Computed properties of MnFe7B8 (Cm)

This crystal was built from MnB (Pnma) by replacing 87.5% of the Mn by Fe in an ordered pattern.

The geometry is from PBEsol (VASP, 520 eV cutoff) under symmetry constraints. Single-point runs followed with r2SCAN (VASP). Values from the machine-learned potential PET-OMat-S follow a separate relaxation.

Computing times, on virtual CPUs of a shared Intel Xeon server
Method | k-points | One run
PBEsol (VASP) | 6×6×6 | not given
r2SCAN (VASP) | 6×6×6 | not given
PET-OMat-S | n/a | under 1 s on 1 CPU
PBEsol+DMFT (w2dynamics) | 8×8×6 | 22 min on 16 CPUs
One run is the wall time to compute the 16-atom cell from scratch, at fixed geometry with those k-points, plus any analysis of its bands, orbitals and charges, which differs between methods. DMFT's k-points and times are for primitive cells, which can have fewer atoms, and one run covers its bands and all the iterations of its loop.

The formation energy's elemental references include antiferromagnetic fcc Mn. Bulk MnFe7B8 was computed with parallel spins. At its relaxed geometry under PBEsol, one antiparallel start ends about 80 meV per magnetic atom higher, and no other order was tried.

data_MnFe7B8
_symmetry_space_group_name_H-M 'Cm'
_symmetry_Int_Tables_number 8
_cell_length_a 7.95
_cell_length_b 5.89
_cell_length_c 5.317
_cell_angle_alpha 90
_cell_angle_beta 90.02
_cell_angle_gamma 90
loop_
_atom_site_label
_atom_site_fract_x
_atom_site_fract_y
_atom_site_fract_z
B1 0.1869 0 0.0337
B2 0.6833 0 0.0335
B3 0.0651 0.2499 0.9637
B4 0.4349 0.2497 0.4665
B5 0.3136 0 0.5351
B6 0.8153 0 0.5372
Mn1 0.9365 0 0.1785
Fe1 0.4355 0 0.1794
Fe2 0.3145 0.2513 0.8237
Fe3 0.1856 0.2512 0.3205
Fe4 0.065 0 0.6775
Fe5 0.5635 0 0.6763

At 0 K, PET-OMat-S finds no imaginary vibration at the zone centre.

Method | Formation energy (eV/atom) | Spin moment per atom (μB) | Volume per atom (Å³) | Bulk modulus (GPa)
PBEsol | −0.468 | 0.61 | 7.78 | n/a
PET-OMat-S | −0.386 | n/a | 8.03 | 247
r2SCAN | n/a | 0.88 | n/a | n/a

It has no band gap in PBEsol, and the states at the Fermi level are mainly Fe d. Dynamical mean-field theory (PBEsol+DMFT in w2dynamics; U = 6.6 eV and J = 0.82 eV on Fe d; U = 6 eV and J = 0.76 eV on Mn d) describes the paramagnet at 600 K. Such results depend on U and J. The paramagnet is a metal whose carriers scatter off the localised d electrons of Mn, so no mass enhancement is given. It has unscreened d moments of up to 1.3 μB.